Relaxed structures: IrPTe

Films of IrPTe with (010) faces were cut to different thicknesses. Each has the bulk's composition, and bare surfaces. Indices refer to the conventional cell of the ordered crystal (Pmn21). The in-plane lattice was held at the bulk's, and all atoms relaxed.

IrPTe (Pmn21), relaxed in SOGGA (VASP):
{"group": "Pmn2_1", "cell": {"a": 3.83, "b": 4.873, "c": 6.017}, "sites": [["Ir", "2a", 0, 0.2145, 0.9998], ["P", "2a", 0, 0.0318, 0.3628], ["Te", "2a", 0, 0.4524, 0.6136]]}

The (010) surface of IrPTe (Pmn21), 4.9 Å film, relaxed in r2SCAN (VASP):
6
Lattice="6.0703 0 0 0 3.8526 0 0 0 17.4364" pbc="T T F"
Te 5.354 1.926 6.495
Ir 3.088 1.926 7.83
P 0.808 1.926 8.518
P 3.843 0 8.919
Ir 0.053 0 9.607
Te 2.319 0 10.942

The (010) surface of IrPTe (Pmn21), 4.9 Å film, relaxed in PBEsol (VASP):
6
Lattice="6.0382 0 0 0 3.8406 0 0 0 17.4364" pbc="T T F"
Te 5.311 1.92 6.517
Ir 3.068 1.92 7.857
P 0.822 1.92 8.539
P 3.841 0 8.898
Ir 0.049 0 9.58
Te 2.291 0 10.92

The (010) surface of IrPTe (Pmn21), 4.9 Å film, relaxed in SOGGA (VASP):
6
Lattice="6.0168 0 0 0 3.8303 0 0 0 17.4364" pbc="T T F"
Te 5.293 1.915 6.531
Ir 3.055 1.915 7.863
P 0.82 1.915 8.548
P 3.829 0 8.888
Ir 0.046 0 9.574
Te 2.284 0 10.905

The (010) surface of IrPTe (Pmn21), 9.8 Å film, relaxed in r2SCAN (VASP):
12
Lattice="6.0703 0 0 0 3.8526 0 0 0 22.3407" pbc="T T F"
Te 5.399 1.926 6.44
Ir 3.112 1.926 7.801
P 0.811 1.926 8.483
P 3.859 0 8.818
Ir 6.037 0 9.785
Te 2.316 0 10.92
Te 5.351 1.926 11.421
Ir 3.002 1.926 12.556
P 0.824 1.926 13.523
P 3.846 0 13.858
Ir 0.077 0 14.54
Te 2.363 0 15.901

The (010) surface of IrPTe (Pmn21), 9.8 Å film, relaxed in PBEsol (VASP):
12
Lattice="6.0382 0 0 0 3.8406 0 0 0 22.3407" pbc="T T F"
Te 5.351 1.92 6.486
Ir 3.089 1.92 7.835
P 0.817 1.92 8.52
P 3.851 0 8.82
Ir 6.005 0 9.793
Te 2.308 0 10.922
Te 5.327 1.92 11.419
Ir 2.986 1.92 12.547
P 0.832 1.92 13.521
P 3.836 0 13.821
Ir 0.07 0 14.505
Te 2.332 0 15.855

The (010) surface of IrPTe (Pmn21), 9.8 Å film, relaxed in SOGGA (VASP):
12
Lattice="6.0168 0 0 0 3.8303 0 0 0 22.3407" pbc="T T F"
Te 5.331 1.915 6.515
Ir 3.075 1.915 7.854
P 0.814 1.915 8.541
P 3.839 0 8.832
Ir 5.984 0 9.802
Te 2.301 0 10.921
Te 5.31 1.915 11.42
Ir 2.976 1.915 12.539
P 0.831 1.915 13.509
P 3.822 0 13.8
Ir 0.067 0 14.487
Te 2.322 0 15.825

The (010) surface of IrPTe (Pmn21), 14.7 Å film, relaxed in r2SCAN (VASP):
18
Lattice="6.0703 0 0 0 3.8526 0 0 0 27.2449" pbc="T T F"
Te 5.413 1.926 6.428
Ir 3.128 1.926 7.79
P 0.83 1.926 8.459
P 3.865 0 8.791
Ir 6.038 0 9.773
Te 2.321 0 10.9
Te 5.365 1.926 11.395
Ir 3.018 1.926 12.558
P 0.805 1.926 13.456
P 3.841 0 13.788
Ir 6.053 0 14.687
Te 2.329 0 15.85
Te 5.357 1.926 16.345
Ir 3.003 1.926 17.472
P 0.83 1.926 18.454
P 3.865 0 18.786
Ir 0.093 0 19.455
Te 2.377 0 20.817

The (010) surface of IrPTe (Pmn21), 14.7 Å film, relaxed in PBEsol (VASP):
18
Lattice="6.0382 0 0 0 3.8406 0 0 0 27.2449" pbc="T T F"
Te 5.363 1.92 6.494
Ir 3.104 1.92 7.845
P 0.834 1.92 8.514
P 3.853 0 8.81
Ir 6.004 0 9.801
Te 2.311 0 10.924
Te 5.335 1.92 11.41
Ir 3.002 1.92 12.574
P 0.812 1.92 13.471
P 3.831 0 13.773
Ir 6.021 0 14.671
Te 2.316 0 15.835
Te 5.33 1.92 16.321
Ir 2.985 1.92 17.444
P 0.834 1.92 18.434
P 3.853 0 18.731
Ir 0.085 0 19.4
Te 2.344 0 20.751

The (010) surface of IrPTe (Pmn21), 14.7 Å film, relaxed in SOGGA (VASP):
18
Lattice="6.0168 0 0 0 3.8303 0 0 0 27.2449" pbc="T T F"
Te 5.343 1.915 6.538
Ir 3.09 1.915 7.879
P 0.831 1.915 8.551
P 3.841 0 8.839
Ir 5.983 0 9.826
Te 2.304 0 10.94
Te 5.316 1.915 11.426
Ir 2.992 1.915 12.581
P 0.811 1.915 13.474
P 3.819 0 13.77
Ir 6.001 0 14.664
Te 2.308 0 15.819
Te 5.312 1.915 16.305
Ir 2.975 1.915 17.419
P 0.832 1.915 18.406
P 3.839 0 18.694
Ir 0.081 0 19.366
Te 2.335 0 20.707

The (010) surface of IrPTe (Pmn21), 19.6 Å film, relaxed in r2SCAN (VASP):
24
Lattice="6.0703 0 0 0 3.8526 0 0 0 32.1491" pbc="T T F"
Te 5.42 1.926 6.395
Ir 3.137 1.926 7.761
P 0.836 1.926 8.429
P 3.875 0 8.755
Ir 6.046 0 9.741
Te 2.329 0 10.87
Te 5.367 1.926 11.366
Ir 3.022 1.926 12.534
P 0.807 1.926 13.427
P 3.844 0 13.769
Ir 6.053 0 14.67
Te 2.332 0 15.829
Te 5.367 1.926 16.32
Ir 3.018 1.926 17.479
P 0.809 1.926 18.38
P 3.842 0 18.723
Ir 6.057 0 19.615
Te 2.332 0 20.783
Te 5.364 1.926 21.279
Ir 3.011 1.926 22.408
P 0.84 1.926 23.394
P 3.871 0 23.72
Ir 0.102 0 24.389
Te 2.384 0 25.754

The (010) surface of IrPTe (Pmn21), 19.6 Å film, relaxed in PBEsol (VASP):
24
Lattice="6.0382 0 0 0 3.8406 0 0 0 32.1491" pbc="T T F"
Te 5.369 1.92 6.491
Ir 3.112 1.92 7.845
P 0.843 1.92 8.511
P 3.861 0 8.801
Ir 6.01 0 9.799
Te 2.317 0 10.92
Te 5.336 1.92 11.406
Ir 3.005 1.92 12.575
P 0.814 1.92 13.464
P 3.833 0 13.776
Ir 6.02 0 14.676
Te 2.318 0 15.837
Te 5.337 1.92 16.312
Ir 3.001 1.92 17.473
P 0.814 1.92 18.373
P 3.833 0 18.685
Ir 6.024 0 19.574
Te 2.317 0 20.743
Te 5.337 1.92 21.229
Ir 2.991 1.92 22.35
P 0.842 1.92 23.348
P 3.862 0 23.638
Ir 0.093 0 24.304
Te 2.35 0 25.658

The (010) surface of IrPTe (Pmn21), 19.6 Å film, relaxed in SOGGA (VASP):
24
Lattice="6.0168 0 0 0 3.8303 0 0 0 32.1491" pbc="T T F"
Te 5.349 1.915 6.55
Ir 3.098 1.915 7.895
P 0.838 1.915 8.564
P 3.85 0 8.847
Ir 5.989 0 9.84
Te 2.311 0 10.951
Te 5.317 1.915 11.437
Ir 2.995 1.915 12.598
P 0.813 1.915 13.483
P 3.821 0 13.789
Ir 5.999 0 14.685
Te 2.309 0 15.839
Te 5.317 1.915 16.31
Ir 2.991 1.915 17.464
P 0.812 1.915 18.36
P 3.821 0 18.666
Ir 6.004 0 19.551
Te 2.309 0 20.712
Te 5.319 1.915 21.198
Ir 2.981 1.915 22.309
P 0.841 1.915 23.302
P 3.847 0 23.585
Ir 0.089 0 24.254
Te 2.34 0 25.599
